FePdSnPb3 (C2)

FePdSnPb3 was built from FePdPb4 (I422; itself made from RhPb2 by substitution) by replacing 25% of the Pb by Sn in an ordered pattern.

Structure relaxed by PBEsol in a DFT program. Relaxed separately: the machine-learned potential SevenNet-0.

Computing times, on virtual CPUs of a shared Intel Xeon (Granite Rapids) server
Method | k-points | One run
PBEsol | 8×8×8 | 2 min on 6 CPUs
SevenNet-0 | n/a | under 1 s on 1 CPU
One run is the wall time to compute the 6-atom cell from scratch, at fixed geometry with those k-points, plus any analysis of its bands, orbitals and charges, which differs between methods.

The density of states is a broadened average over interpolated bands, and can be 20% or more from the value at the Fermi level itself. Bulk FePdSnPb3 was computed with parallel spins. At its relaxed geometry under PBEsol, the lower of two antiparallel starts ends about 20 meV per magnetic atom higher, and no other order was tried.

data_FePdSnPb3
_symmetry_space_group_name_H-M 'C2'
_symmetry_Int_Tables_number 5
_cell_length_a 5.702
_cell_length_b 9.65
_cell_length_c 5.501
_cell_angle_alpha 90
_cell_angle_beta 121.04
_cell_angle_gamma 90
loop_
_atom_site_label
_atom_site_fract_x
_atom_site_fract_y
_atom_site_fract_z
Fe1 0 0.5032 0
Pd1 0 0.0048 0
Sn1 0 0.58 0.5
Pb1 0.1661 0.2511 0.8304
Pb2 0 0.9097 0.5

Formation energy (eV/atom): PBEsol gives 0.015, SevenNet-0 gives 0.018
Spin moment per atom (μB): PBEsol gives 0.36
Volume per atom (Å³): PBEsol gives 21.61, SevenNet-0 gives 22.95
Bulk modulus (GPa): SevenNet-0 gives 58
Density of states within 0.4 eV of E_F (states/eV per atom): PBEsol gives 0.73

It has no band gap in PBEsol.

At 0 K, SevenNet-0 finds no imaginary vibration in a supercell of 48 atoms. Its PBEsol energy of mixing from FePdPb4 and FePdSn4 in the I422 structure is +16 meV/atom.